Relaxed structures: YMn2O4

The crystal structure of YMn2O4 was changed from C2/c to I41/a or R-3m. The composition was held, and the atoms and the lattice relaxed within each structure's symmetry.

YMn2O4 (I41/a), spin-polarized, not the ground state, relaxed in PBE (Quantum ESPRESSO):
{"group": "I4_1/a", "origin": 2, "cell": {"a": 5.717, "c": 9.768}, "sites": [["Mn", "8c", 0, 0, 0], ["O", "16f", 0.1542, 0.4557, 0.825], ["Y", "4b", 0, 0.25, 0.625]]}

YMn2O4 (R-3m), spin-polarized, unstable to distortion according to a learned potential, relaxed in PBE (Quantum ESPRESSO):
{"group": "R-3m", "cell": {"a": 6.348, "c": 15.538}, "sites": [["Mn", "3a", 0, 0, 0], ["Mn", "9d", 0, 0.5, 0.5], ["O", "6c", 0, 0, 0.2482], ["O", "18h", 0.0412, 0.5206, 0.7624], ["Y", "6c", 0, 0, 0.383]]}
